Tetragonal TlAsO4 from first principles

This crystal was derived from AlAsO4 (I-4) by replacing Al by Tl.

PBEsol: plane-wave DFT (VASP), gave the structure
HSE06@PBE: hybrid DFT (GPAW), at the PBEsol geometry
PBE+D3: plane-wave DFT (GPAW), at the PBEsol geometry

Computing times, on virtual CPUs of a shared server
Method | k-points | One run
PBEsol (VASP) | 7×7×7 | not given
PBE+D3 (GPAW) | 7×7×7 | 2.1 min on 2 CPUs
HSE06@PBE (GPAW) | 4×4×4 | 3.4 min on 2 CPUs
One run is the wall time to compute the 6-atom cell from scratch, at fixed geometry with those k-points, plus any analysis of its bands, orbitals and charges, which differs between methods.

The cell's proportions changed by 35% as it relaxed. A machine-learned potential finds that this structure, once disturbed, distorts and gains at least 6 meV per atom. Spin-orbit coupling is left out of the properties listed below, though the crystal holds Tl. In PBE+D3, the valence edge lies off the points of symmetry and was only roughly located, which at times puts the hole mass 10% or more off.

{"space_group": "I-4 (No. 82)", "abc_angstrom": [5.819, 5.819, 6.369], "angles": [90, 90, 90], "sites": [["O", "8g", 0.3358, 0.191, 0.391], ["Tl", "2a", 0, 0, 0], ["As", "2d", 0.5, 0, 0.25]]}

Tl has 4 O at 2.15 Å; As has 4 O at 1.72 Å.

Property | Method and value
Band gap (eV) | PBEsol gives 1.67, HSE06@PBE gives 3.02, PBE+D3 gives 1.75
Formation energy (eV/atom) | PBEsol gives −0.980
Volume per atom (Å³) | PBEsol gives 17.97
Harmonic-mean electron mass (m_e) | PBEsol gives 0.516, PBE+D3 gives 0.522
Harmonic-mean hole mass (m_e) | PBE+D3 gives 5.01
Highest TO phonon at Γ (cm⁻¹) | PBEsol gives 789

In PBEsol the gap is indirect; the valence edge is mainly O p; the conduction edge is mainly O p and Tl s. Local-orbital LDA in the program CP2K disagrees on the volume per atom, giving 15.64 Å³. The machine-learned potential MACE-MPA-0 has no result, as it relaxes the crystal to another structure.

At 0 K, PBEsol finds it unstable against strain.